InFeF6 (P-1)

The starting structure is a calculated one, made by putting other elements into a structure from the Materials Project or the Crystallography Open Database and relaxing it with the learned potential PET-OMat.

Method
HSE06: hybrid DFT (our DFT code), gave the structure
r2SCAN: meta-GGA DFT (our DFT code), relaxed for itself
SevenNet-l3i5: machine-learned potential, relaxed for itself

Computing times, on virtual CPUs of a shared AMD EPYC server
Method | k-points | One run
HSE06 (our DFT code) | 3×3×2 | 49 s on 2 CPUs
r2SCAN (our DFT code) | 5×4×3 | 91 s on 1 CPU
r2SCAN+rVV10 (our DFT code) | 5×4×3 | 57 s on 1 CPU
PBEsol0 (our DFT code) | 3×3×2 | 52 s on 2 CPUs
SevenNet-l3i5 | n/a | under 1 s on 1 CPU
PBEsol+DMFT (w2dynamics) | 8×8×6 | not given
One run is the wall time to compute the 16-atom cell from scratch, at fixed geometry with those k-points, plus any analysis of its bands, orbitals and charges, which differs between methods. Semilocal runs correct the energies, forces and stresses of HSE06 (our DFT code) and PBEsol0 (our DFT code) for a coarse k-mesh, and a single run's time leaves them out. DMFT's k-points and times are for primitive cells, which can have fewer atoms, and one run covers its bands and all the iterations of its loop.

To within 0.02 Å, the relaxed crystal has the higher symmetry R-3. In a test of crystals so near a higher symmetry, about one in twenty had stopped over 1 meV per atom short of its minimum. The HSE06 k-mesh is coarse, which can put its gap about 0.05 eV off. Bulk InFeF6 was computed with one antiparallel order, which can lower its symmetry. At its relaxed geometry under PBEsol, the parallel order ends about 15 meV per magnetic atom higher, and no other order was tried.

Structure
data_InFeF6
_symmetry_space_group_name_H-M 'P-1'
_symmetry_Int_Tables_number 2
_cell_length_a 5.467
_cell_length_b 5.467
_cell_length_c 5.599
_cell_angle_alpha 119.22
_cell_angle_beta 90
_cell_angle_gamma 120
loop_
_atom_site_label
_atom_site_fract_x
_atom_site_fract_y
_atom_site_fract_z
F1 0.1609 0.9211 0.2413
F2 0.7595 0.0796 0.2407
F3 0.3198 0.4812 0.2413
Fe1 0 0 0
In1 0.5 0 0.5

Properties
Band gap (eV): HSE06 gives 5.11, r2SCAN gives 2.73
Formation energy (eV/atom): HSE06 gives −2.670, r2SCAN gives −2.701
Volume per atom (Å³): HSE06 gives 14.96, r2SCAN gives 13.63, SevenNet-l3i5 gives 15.21
Bulk modulus (GPa): SevenNet-l3i5 gives 16

In HSE06 the gap is nearly direct. LDA in the program Quantum ESPRESSO disagrees on the band gap, giving 1.32 eV. Local-orbital PBEsol in the program GPAW disagrees on the band gap, giving 1.34 eV. TASK in the program GPAW has no result, as it didn't converge within the allowed steps. Dynamical mean-field theory (PBEsol+DMFT in w2dynamics; U = 7.2 eV and J = 0.82 eV on Fe d; a static U of 12 eV on F p) describes the paramagnet at 600 K. Such results depend on U and J, and a gap is typically 0.6 eV off. The paramagnet is an insulator, whose states are 58% Fe d just below the gap and 96% just above. It has a gap of about 5.9 eV and unscreened d moments of up to 4.8 μB.

Stability
At 0 K, HSE06 finds no imaginary vibration at the zone centre.